Relaxed structures: RhPt3

In RhPt3, every Rh atom was replaced by Cu, Ag or Ir. Each began in the structure of RhPt3, and the atoms and the lattice relaxed within its symmetry.

RhPt3 (Pmmm), relaxed in r2SCAN (VASP):
{"group": "Pmmm", "cell": {"a": 2.766, "b": 3.903, "c": 5.537}, "sites": [["Pt", "1c", 0, 0, 0.5], ["Pt", "2t", 0.5, 0.5, 0.2452], ["Rh", "1a", 0, 0, 0]]}

RhPt3 (Pmmm), relaxed in PBEsol (VASP):
{"group": "Pmmm", "cell": {"a": 2.747, "b": 3.877, "c": 5.496}, "sites": [["Pt", "1c", 0, 0, 0.5], ["Pt", "2t", 0.5, 0.5, 0.2453], ["Rh", "1a", 0, 0, 0]]}

RhPt3 (Pmmm), relaxed in LDA (Quantum ESPRESSO):
{"group": "Pmmm", "cell": {"a": 2.73, "b": 3.853, "c": 5.462}, "sites": [["Pt", "1c", 0, 0, 0.5], ["Pt", "2t", 0.5, 0.5, 0.2454], ["Rh", "1a", 0, 0, 0]]}

RhPt3 (Pmmm), relaxed in r2SCAN-L (VASP):
{"group": "Pmmm", "cell": {"a": 2.788, "b": 3.927, "c": 5.582}, "sites": [["Pt", "1c", 0, 0, 0.5], ["Pt", "2t", 0.5, 0.5, 0.245], ["Rh", "1a", 0, 0, 0]]}

RhPt3 (Pmmm), relaxed in vdW-DF-C09 (SIESTA):
{"group": "Pmmm", "cell": {"a": 2.754, "b": 3.883, "c": 5.509}, "sites": [["Pt", "1c", 0, 0, 0.5], ["Pt", "2t", 0.5, 0.5, 0.2454], ["Rh", "1a", 0, 0, 0]]}

CuPt3 (Pmmm), relaxed in r2SCAN (VASP):
{"group": "Pmmm", "cell": {"a": 2.749, "b": 3.885, "c": 5.444}, "sites": [["Cu", "1a", 0, 0, 0], ["Pt", "1c", 0, 0, 0.5], ["Pt", "2t", 0.5, 0.5, 0.2437]]}

CuPt3 (Pmmm), relaxed in PBEsol (VASP):
{"group": "Pmmm", "cell": {"a": 2.731, "b": 3.85, "c": 5.42}, "sites": [["Cu", "1a", 0, 0, 0], ["Pt", "1c", 0, 0, 0.5], ["Pt", "2t", 0.5, 0.5, 0.2438]]}

CuPt3 (Pmmm), relaxed in LDA (Quantum ESPRESSO):
{"group": "Pmmm", "cell": {"a": 2.713, "b": 3.808, "c": 5.387}, "sites": [["Cu", "1a", 0, 0, 0], ["Pt", "1c", 0, 0, 0.5], ["Pt", "2t", 0.5, 0.5, 0.2431]]}

CuPt3 (Pmmm), relaxed in r2SCAN-L (VASP):
{"group": "Pmmm", "cell": {"a": 2.771, "b": 3.916, "c": 5.485}, "sites": [["Cu", "1a", 0, 0, 0], ["Pt", "1c", 0, 0, 0.5], ["Pt", "2t", 0.5, 0.5, 0.2435]]}

CuPt3 (Pmmm), relaxed in vdW-DF-C09 (SIESTA):
{"group": "Pmmm", "cell": {"a": 2.735, "b": 3.865, "c": 5.426}, "sites": [["Cu", "1a", 0, 0, 0], ["Pt", "1c", 0, 0, 0.5], ["Pt", "2t", 0.5, 0.5, 0.2438]]}

AgPt3 (Pmmm), relaxed in r2SCAN (VASP):
{"group": "Pmmm", "cell": {"a": 2.776, "b": 4.061, "c": 5.577}, "sites": [["Ag", "1a", 0, 0, 0], ["Pt", "1c", 0, 0, 0.5], ["Pt", "2t", 0.5, 0.5, 0.2571]]}

AgPt3 (Pmmm), relaxed in PBEsol (VASP):
{"group": "Pmmm", "cell": {"a": 2.758, "b": 4.01, "c": 5.542}, "sites": [["Ag", "1a", 0, 0, 0], ["Pt", "1c", 0, 0, 0.5], ["Pt", "2t", 0.5, 0.5, 0.2562]]}

AgPt3 (Pmmm), relaxed in LDA (Quantum ESPRESSO):
{"group": "Pmmm", "cell": {"a": 2.74, "b": 3.978, "c": 5.503}, "sites": [["Ag", "1a", 0, 0, 0], ["Pt", "1c", 0, 0, 0.5], ["Pt", "2t", 0.5, 0.5, 0.2557]]}

AgPt3 (Pmmm), relaxed in r2SCAN-L (VASP):
{"group": "Pmmm", "cell": {"a": 2.796, "b": 4.097, "c": 5.615}, "sites": [["Ag", "1a", 0, 0, 0], ["Pt", "1c", 0, 0, 0.5], ["Pt", "2t", 0.5, 0.5, 0.2566]]}

AgPt3 (Pmmm), relaxed in vdW-DF-C09 (SIESTA):
{"group": "Pmmm", "cell": {"a": 2.76, "b": 4.036, "c": 5.557}, "sites": [["Ag", "1a", 0, 0, 0], ["Pt", "1c", 0, 0, 0.5], ["Pt", "2t", 0.5, 0.5, 0.2565]]}

IrPt3 (Pmmm), relaxed in r2SCAN (VASP):
{"group": "Pmmm", "cell": {"a": 2.784, "b": 3.895, "c": 5.557}, "sites": [["Ir", "1a", 0, 0, 0], ["Pt", "1c", 0, 0, 0.5], ["Pt", "2t", 0.5, 0.5, 0.2443]]}

IrPt3 (Pmmm), relaxed in PBEsol (VASP):
{"group": "Pmmm", "cell": {"a": 2.763, "b": 3.877, "c": 5.518}, "sites": [["Ir", "1a", 0, 0, 0], ["Pt", "1c", 0, 0, 0.5], ["Pt", "2t", 0.5, 0.5, 0.2447]]}

IrPt3 (Pmmm), relaxed in LDA (Quantum ESPRESSO):
{"group": "Pmmm", "cell": {"a": 2.745, "b": 3.855, "c": 5.483}, "sites": [["Ir", "1a", 0, 0, 0], ["Pt", "1c", 0, 0, 0.5], ["Pt", "2t", 0.5, 0.5, 0.2448]]}

IrPt3 (Pmmm), relaxed in r2SCAN-L (VASP):
{"group": "Pmmm", "cell": {"a": 2.803, "b": 3.922, "c": 5.599}, "sites": [["Ir", "1a", 0, 0, 0], ["Pt", "1c", 0, 0, 0.5], ["Pt", "2t", 0.5, 0.5, 0.2443]]}

IrPt3 (Pmmm), relaxed in vdW-DF-C09 (SIESTA):
{"group": "Pmmm", "cell": {"a": 2.77, "b": 3.877, "c": 5.531}, "sites": [["Ir", "1a", 0, 0, 0], ["Pt", "1c", 0, 0, 0.5], ["Pt", "2t", 0.5, 0.5, 0.2447]]}

AgPt3 (Pmmm), held on the lattice of RhPt3, relaxed in r2SCAN (VASP):
{"group": "Pmmm", "cell": {"a": 2.766, "b": 3.903, "c": 5.537}, "sites": [["Ag", "1a", 0, 0, 0], ["Pt", "1c", 0, 0, 0.5], ["Pt", "2t", 0.5, 0.5, 0.2555]]}

AgPt3 (Pmmm), held on the lattice of RhPt3, relaxed in PBEsol (VASP):
{"group": "Pmmm", "cell": {"a": 2.747, "b": 3.877, "c": 5.496}, "sites": [["Ag", "1a", 0, 0, 0], ["Pt", "1c", 0, 0, 0.5], ["Pt", "2t", 0.5, 0.5, 0.2548]]}

AgPt3 (Pmmm), held on the lattice of RhPt3, relaxed in LDA (Quantum ESPRESSO):
{"group": "Pmmm", "cell": {"a": 2.73, "b": 3.853, "c": 5.462}, "sites": [["Ag", "1a", 0, 0, 0], ["Pt", "1c", 0, 0, 0.5], ["Pt", "2t", 0.5, 0.5, 0.2545]]}

AgPt3 (Pmmm), held on the lattice of RhPt3, relaxed in r2SCAN-L (VASP):
{"group": "Pmmm", "cell": {"a": 2.788, "b": 3.928, "c": 5.582}, "sites": [["Ag", "1a", 0, 0, 0], ["Pt", "1c", 0, 0, 0.5], ["Pt", "2t", 0.5, 0.5, 0.2552]]}

AgPt3 (Pmmm), held on the lattice of RhPt3, relaxed in vdW-DF-C09 (SIESTA):
{"group": "Pmmm", "cell": {"a": 2.754, "b": 3.883, "c": 5.509}, "sites": [["Ag", "1a", 0, 0, 0], ["Pt", "1c", 0, 0, 0.5], ["Pt", "2t", 0.5, 0.5, 0.2552]]}
